Monoclinic Ag2Zn3Ga2 from first principles

The starting structure is a calculated one from the Alexandria database (agm005551217).

The geometry is from r2SCAN (our DFT code, 500 eV cutoff) under symmetry constraints. Values from PBEsol (our DFT code) and the machine-learned potential PET-OMat-S follow a separate relaxation.

Computing times, on virtual CPUs of a shared AMD EPYC server
Method | k-points | One run
r2SCAN (our DFT code) | 10×10×6 | 2.2 min on 1 CPU
r2SCAN (VASP) | 10×10×6 | not given
PBEsol (our DFT code) | 10×10×6 | 88 s on 1 CPU
r2SCAN+SOC (our DFT code) | 10×10×6 | 1.9 min on 4 CPUs
TM (VASP) | 10×10×6 | not given
HSE06 (our DFT code) | 10×10×6 | 84 s on 8 CPUs
PET-OMat-S | n/a | under 1 s on 1 CPU
One run is the wall time to compute the 7-atom cell from scratch, at fixed geometry with those k-points, plus any analysis of its bands, orbitals and charges, which differs between methods.

The density of states is a broadened average over interpolated bands, and can be 20% or more from the value at the Fermi level itself.

data_Ag2Zn3Ga2
_symmetry_space_group_name_H-M 'C2/m'
_symmetry_Int_Tables_number 12
_cell_length_a 8.597
_cell_length_b 3.802
_cell_length_c 6.914
_cell_angle_alpha 90
_cell_angle_beta 91.84
_cell_angle_gamma 90
loop_
_atom_site_label
_atom_site_fract_x
_atom_site_fract_y
_atom_site_fract_z
Zn1 0 0 0
Zn2 0.7115 0 0.1262
Ga1 0.1393 0 0.4126
Ag1 0.4256 0 0.2742

Property | Method and value
Formation energy (eV/atom) | r2SCAN gives 0.055, PBEsol gives 0.002, PET-OMat-S gives −0.003
Volume per atom (Å³) | r2SCAN gives 16.13, PBEsol gives 15.67, PET-OMat-S gives 16.65
Density of states at E_F (states/eV per atom) | r2SCAN gives 0.27, PBEsol gives 0.31
Highest phonon at Γ (cm⁻¹) | PBEsol gives 180, PET-OMat-S gives 147

It has no band gap in r2SCAN. It has none in HSE06 either.

At 0 K, PBEsol finds almost no stiffness against one strain. In r2SCAN it is unstable against its elements.